Relaxed structures: ThIrSi3

Films of ThIrSi3 with (100) faces were cut to different thicknesses. Each has the bulk's composition, and bare surfaces. The in-plane lattice was held at the bulk's, and all atoms relaxed.

ThIrSi3 (I4mm), relaxed in r2SCAN+D3(BJ)-ATM+SOC:
{"group": "I4mm", "cell": {"a": 4.25, "c": 9.68}, "sites": [["Ir", "2a", 0, 0, 0.3444], ["Si", "2a", 0, 0, 0.5891], ["Si", "4b", 0, 0.5, 0.2343], ["Th", "2a", 0, 0, 0.9991]]}

The (100) surface of ThIrSi3 (I4mm), 4.2 Å film, relaxed in r2SCAN:
10
Lattice="9.7186 0 0 0 4.2678 0 0 0 15.1197" pbc="T T F"
Si 2.291 0 6.349
Si 7.092 0 6.391
Si 0.925 2.134 6.405
Ir 8.242 2.134 6.651
Th 4.786 2.134 6.773
Th 9.645 0 8.347
Ir 3.383 0 8.469
Si 5.785 0 8.715
Si 2.232 2.134 8.729
Si 7.15 2.134 8.77

The (100) surface of ThIrSi3 (I4mm), 4.2 Å film, relaxed in PBEsol:
10
Lattice="9.6655 0 0 0 4.2395 0 0 0 15.1197" pbc="T T F"
Si 2.31 0 6.364
Si 7.021 0 6.397
Si 0.947 2.12 6.404
Ir 8.201 2.12 6.622
Th 4.731 2.12 6.807
Th 9.564 0 8.313
Ir 3.368 0 8.497
Si 5.779 0 8.716
Si 2.188 2.12 8.723
Si 7.142 2.12 8.756

The (100) surface of ThIrSi3 (I4mm), 4.2 Å film, relaxed in r2SCAN+D3(BJ)-ATM+SOC:
10
Lattice="9.6831 0 0 0 4.2494 0 0 0 15.1197" pbc="T T F"
Si 2.282 0 6.337
Si 7.074 0 6.393
Si 0.912 2.125 6.397
Ir 8.205 2.125 6.657
Th 4.778 2.125 6.764
Th 9.62 0 8.356
Ir 3.364 0 8.463
Si 5.753 0 8.723
Si 2.232 2.125 8.727
Si 7.124 2.125 8.783

The (100) surface of ThIrSi3 (I4mm), 6.4 Å film, relaxed in r2SCAN:
15
Lattice="9.7186 0 0 0 4.2678 0 0 0 17.2395" pbc="T T F"
Si 2.282 0 6.407
Si 7.203 0 6.353
Si 0.853 2.134 6.408
Ir 8.206 2.134 6.624
Th 4.866 2.134 6.666
Th 0 0 8.62
Ir 3.297 0 8.62
Si 5.679 0 8.62
Si 2.231 2.134 8.62
Si 7.123 2.134 8.62
Th 4.866 2.134 10.573
Ir 8.206 2.134 10.616
Si 2.282 0 10.833
Si 0.853 2.134 10.831
Si 7.203 0 10.887

The (100) surface of ThIrSi3 (I4mm), 6.4 Å film, relaxed in PBEsol:
15
Lattice="9.6655 0 0 0 4.2395 0 0 0 17.2395" pbc="T T F"
Si 2.281 0 6.416
Si 7.139 0 6.393
Si 0.871 2.12 6.421
Ir 8.174 2.12 6.628
Th 4.807 2.12 6.689
Ir 3.294 0 8.62
Si 5.671 0 8.62
Th 9.656 0 8.62
Si 2.215 2.12 8.62
Si 7.08 2.12 8.62
Th 4.807 2.12 10.551
Ir 8.174 2.12 10.611
Si 2.281 0 10.823
Si 7.139 0 10.847
Si 0.871 2.12 10.819

The (100) surface of ThIrSi3 (I4mm), 6.4 Å film, relaxed in r2SCAN+D3(BJ)-ATM+SOC:
15
Lattice="9.6831 0 0 0 4.2494 0 0 0 17.2395" pbc="T T F"
Si 2.277 0 6.407
Si 7.166 0 6.363
Si 0.859 2.125 6.413
Ir 8.18 2.125 6.624
Th 4.836 2.125 6.667
Ir 3.291 0 8.62
Si 5.667 0 8.62
Th 9.678 0 8.62
Si 2.223 2.125 8.62
Si 7.098 2.125 8.62
Th 4.836 2.125 10.572
Ir 8.18 2.125 10.616
Si 2.277 0 10.832
Si 0.859 2.125 10.827
Si 7.166 0 10.876

The (100) surface of ThIrSi3 (I4mm), 8.5 Å film, relaxed in r2SCAN:
20
Lattice="9.7186 0 0 0 4.2678 0 0 0 19.3592" pbc="T T F"
Si 2.328 0 6.396
Si 7.185 0 6.382
Si 0.91 2.134 6.41
Ir 8.24 2.134 6.627
Th 4.852 2.134 6.691
Th 9.697 0 8.529
Si 5.669 0 8.611
Si 2.242 2.134 8.636
Si 7.109 2.134 8.615
Ir 3.3 0 8.658
Si 2.25 0 10.744
Si 7.101 0 10.723
Si 0.81 2.134 10.748
Ir 8.16 2.134 10.701
Th 4.837 2.134 10.831
Ir 3.381 0 12.732
Th 9.711 0 12.668
Si 5.769 0 12.95
Si 2.326 2.134 12.977
Si 7.187 2.134 12.963

The (100) surface of ThIrSi3 (I4mm), 8.5 Å film, relaxed in PBEsol:
20
Lattice="9.6655 0 0 0 4.2395 0 0 0 19.3592" pbc="T T F"
Si 2.331 0 6.41
Si 7.124 0 6.426
Si 0.924 2.12 6.429
Ir 8.207 2.12 6.635
Th 4.792 2.12 6.72
Th 9.627 0 8.546
Si 5.656 0 8.617
Si 2.224 2.12 8.638
Si 7.069 2.12 8.619
Ir 3.295 0 8.663
Si 2.236 0 10.74
Si 7.057 0 10.721
Si 0.824 2.12 10.742
Ir 8.128 2.12 10.697
Th 4.795 2.12 10.814
Th 9.625 0 12.639
Ir 3.374 0 12.724
Si 5.757 0 12.93
Si 2.291 2.12 12.933
Si 7.164 2.12 12.949

The (100) surface of ThIrSi3 (I4mm), 8.5 Å film, relaxed in r2SCAN+D3(BJ)-ATM+SOC:
20
Lattice="9.6831 0 0 0 4.2494 0 0 0 19.3592" pbc="T T F"
Si 2.32 0 6.4
Si 7.162 0 6.376
Si 0.905 2.125 6.412
Ir 8.21 2.125 6.629
Th 4.835 2.125 6.694
Th 9.655 0 8.533
Si 5.653 0 8.617
Si 2.23 2.125 8.633
Si 7.082 2.125 8.619
Ir 3.292 0 8.659
Si 2.24 0 10.741
Si 7.072 0 10.726
Si 0.812 2.125 10.742
Ir 8.134 2.125 10.7
Th 4.813 2.125 10.826
Ir 3.368 0 12.73
Th 9.676 0 12.665
Si 5.746 0 12.948
Si 2.32 2.125 12.984
Si 7.162 2.125 12.959
